Relaxed structures: InGaPSb

In InGaPSb, every Ga atom was replaced by B or Al. Each began in the structure of InGaPSb, and the atoms and the lattice relaxed within its symmetry.

InGaPSb (Pmmm), unstable to distortion according to a learned potential, relaxed in PBEsol (VASP):
{"group": "Pmmm", "cell": {"a": 3.628, "b": 4.576, "c": 5.077}, "sites": [["Ga", "1a", 0, 0, 0], ["In", "1f", 0.5, 0.5, 0], ["P", "1g", 0, 0.5, 0.5], ["Sb", "1d", 0.5, 0, 0.5]]}

InAlPSb (Pmmm), held on the lattice of InGaPSb, relaxed in PBEsol (VASP):
{"group": "Pmmm", "cell": {"a": 3.628, "b": 4.577, "c": 5.077}, "sites": [["Al", "1a", 0, 0, 0], ["In", "1f", 0.5, 0.5, 0], ["P", "1g", 0, 0.5, 0.5], ["Sb", "1d", 0.5, 0, 0.5]]}
